Ba4EuGa5Pb (Amm2)

The starting structure is that of Ba5Ga5Pb (P-6m2), with the Ba on one of its sites replaced by Eu.

VASP relaxed the atoms and the lattice in PBE+U, with PBE PAW potentials (Ga_d, Ba_sv_GW, Eu, Pb_d), a 520 eV cutoff, Gaussian smearing of 0.1 eV, U = 6 eV on Eu f and 5×3×3 k-points along the computed cell's own vectors. The spins are collinear and spin–orbit coupling is left out, so no moment has an orbital part. An atom's moment is the part within a sphere round it, so the atoms' moments needn't add up to the cell's. In a test, a search of spin orders like the one below ended with antiparallel spins for three in four known antiferromagnets, and with parallel ones for seven in eight ferromagnets.

Computing times, on virtual CPUs of a shared server
Method | k-points | Work | Runs | Total CPU time
PBE+U (VASP) | 5×3×3 | 1 cell of 22 atoms, relaxed | 11 | 38 h
A total includes any relaxation, mostly from another method's geometry, and further runs for band edges, spin states, other properties or references, whose cells and meshes can differ.

The relaxed crystal lies within 0.1 Å of the higher symmetry P-6m2. In a test of crystals so near a higher symmetry, about one in twenty had stopped over 1 meV per atom short of its minimum. The PBE+U formation energy is against the pure elements, each relaxed by the same method, and has no fitted corrections. In a test on known compounds, such values lay typically 0.05 eV per atom from measured enthalpies, and over 0.18 in one case of ten. It doesn't show whether the crystal is stable against other compounds.

Property | Method and value
Net spin moment of the 22-atom cell | PBE+U gives 0.00 μB
Formation energy | PBE+U gives −0.496 eV/atom
Volume | PBE+U gives 30.88 Å³ per atom

In PBE+U the state given has antiparallel spins that cancel, and no gap or one of under 0.1 eV. Its spins started with sizes of 7 μB on Eu. The cell was doubled to hold this order. The crystal was first relaxed from a start with parallel spins, and two other patterns of signs were then tried at that geometry. The lower lay 5 meV per atom of Eu below the first state, so it was relaxed in its turn and is the one given. The first had parallel spins, with a net moment of 14.22 μB for this cell. So small a difference leaves the true order open. The relaxation kept the symmetry of the atoms and their starting spins. Any distortions of under 0.02 Å were then averaged out. The crystal started in the space group P-6m2 and ended in Amm2. That change may belong to this one state at 0 K, and need not be seen in a sample.

The crystal is orthorhombic (Amm2). Its 22-atom cell in fractional coordinates:
a, b, c = 6.026, 10.398, 10.843 Å; α, β, γ = 90°, 90°, 90°
Ga 0 0.9995 0.6795
Ga 0.7714 0.4102 0.5
Ga 0 0.1802 0.5
Ga 0 0.9995 0.3205
Ga 0.2286 0.4102 0.5
Ga 0.5 0.4995 0.6795
Ga 0.2714 0.9102 0.5
Ga 0.5 0.6802 0.5
Ga 0.5 0.4995 0.3205
Ga 0.7286 0.9102 0.5
Ba 0.5 0.167 0.3318
Ba 0 0.3338 0.2039
Ba 0 0.3338 0.7961
Ba 0.5 0.167 0.6682
Ba 0 0.667 0.3318
Ba 0.5 0.8338 0.2039
Ba 0.5 0.8338 0.7961
Ba 0 0.667 0.6682
Eu 0 0.9997 0
Eu 0.5 0.4997 0
Pb 0.5 0.166 0
Pb 0 0.666 0

Spin moments in μB, in the same order of atoms:
PBE+U: 0.00 0.00 0.00 0.00 0.00 0.00 0.00 0.00 0.00 0.00 0.00 0.00 0.00 0.00 0.00 0.00 0.00 0.00 6.77 −6.77 −0.01 0.01